Computed properties of Li2ScSbS4 (P2/m)

This crystal was built from Na2ScSbTe4 (P2/m) by replacing Te by S, then replacing Na by Li.

Method
VASP relaxed the cell in PBEsol, with PBE PAW potentials (Li_sv, S, Sc_sv, Sb), a 520 eV cutoff, Gaussian smearing of 0.02 eV. A copy was also relaxed with the hybrid HSE06 (VASP) and the machine-learned potential MACE-MPA-0+D3(BJ).

Computing times, on virtual CPUs of a shared Intel Xeon server
Method | k-points | One run
PBEsol (VASP) | 4×7×4 | not given
r2SCAN (GPAW) | 4×7×4 | 4.3 min on 4 CPUs
TM (VASP) | 4×7×4 | not given
RS-DDH (VASP) | 2×4×2 | not given
HSE06 (VASP) | 3×4×3 | not given
MACE-MPA-0+D3(BJ) | n/a | under 1 s on 1 CPU
One run is the wall time to compute the 8-atom cell from scratch, at fixed geometry with those k-points, plus any analysis of its bands, orbitals and charges, which differs between methods. One run of RS-DDH (VASP) leaves out the run for its permittivity. Semilocal runs correct the energies, forces and stresses of HSE06 (VASP) for a coarse k-mesh, and a single run's time leaves them out.

Spin-orbit coupling is left out of the properties listed below, though the crystal holds Sb. The formation energy's elemental references include the S8 molecule. The HSE06 k-mesh is coarse, which can put its gap about 0.05 eV off.

Structure
data_Li2ScSbS4
_symmetry_space_group_name_H-M 'P2/m'
_symmetry_Int_Tables_number 10
_cell_length_a 6.415
_cell_length_b 3.744
_cell_length_c 6.582
_cell_angle_alpha 90
_cell_angle_beta 109.85
_cell_angle_gamma 90
loop_
_atom_site_label
_atom_site_fract_x
_atom_site_fract_y
_atom_site_fract_z
Li1 0 0 0
Li2 0 0.5 0.5
Sc1 0.5 0.5 0
Sb1 0.5 0 0.5
S1 0.7431 0 0.2387
S2 0.2474 0.5 0.2343

Stability
At 0 K, PBEsol finds no imaginary vibration at the zone centre.

Properties
Band gap (eV): PBEsol gives 0.97, HSE06 gives 1.87
Formation energy (eV/atom): PBEsol gives −1.258, HSE06 gives −1.304, MACE-MPA-0+D3(BJ) gives −1.355
Volume per atom (Å³): PBEsol gives 18.58, HSE06 gives 19.02, MACE-MPA-0+D3(BJ) gives 18.37
Mean static permittivity: PBEsol gives 37.7
Bulk modulus (GPa): PBEsol gives 54, MACE-MPA-0+D3(BJ) gives 59

In PBEsol the gap is indirect; the valence edge is mainly S p and Sb s; the conduction edge is mainly Sc d. Local-orbital BLYP in the program SIESTA disagrees on the volume per atom, giving 20.78 Å³.